Relaxed structures: TiSi

One point defect at a time was put into TiSi: Ti-on-Si antisite; Ti vacancy; N interstitial. The perfect cell has 32 atoms. Its lattice was held, and the atoms relaxed.

A neutral Ti-on-Si antisite in TiSi (Cmmm), 32-atom cell, relaxed in PBEsol (VASP):
{"group": "Fmmm", "cell": {"a": 8.206, "b": 14.528, "c": 15.151}, "sites": [["Si", "4b", 0, 0, 0.5], ["Si", "8c", 0, 0.25, 0.25], ["Si", "8h", 0, 0.2465, 0], ["Si", "8i", 0, 0, 0.2513], ["Si", "16k", 0.25, 0.126, 0.25], ["Si", "16o", 0.241, 0.1228, 0], ["Ti", "4a", 0, 0, 0], ["Ti", "16j", 0.25, 0.25, 0.1241], ["Ti", "16m", 0, 0.127, 0.3777], ["Ti", "16m", 0, 0.1274, 0.1284], ["Ti", "16n", 0.2479, 0, 0.3738]]}

A neutral N interstitial in TiSi (Cmmm), 32-atom cell, relaxed in PBEsol (VASP):
{"group": "C2/m", "cell": {"a": 8.206, "b": 15.151, "c": 8.343, "beta": 119.46}, "sites": [["N", "2a", 0, 0, 0], ["Si", "4i", 0.0539, 0.5, 0.8758], ["Si", "4i", 0.0777, 0, 0.8367], ["Si", "4i", 0.1776, 0.5, 0.6097], ["Si", "4i", 0.2034, 0, 0.6182], ["Si", "8j", 0.0648, 0.2476, 0.8819], ["Si", "8j", 0.1939, 0.2523, 0.633], ["Ti", "8j", 0.0568, 0.3711, 0.3701], ["Ti", "8j", 0.0669, 0.1295, 0.3822], ["Ti", "8j", 0.1838, 0.1158, 0.1221], ["Ti", "8j", 0.1881, 0.3751, 0.1271]]}
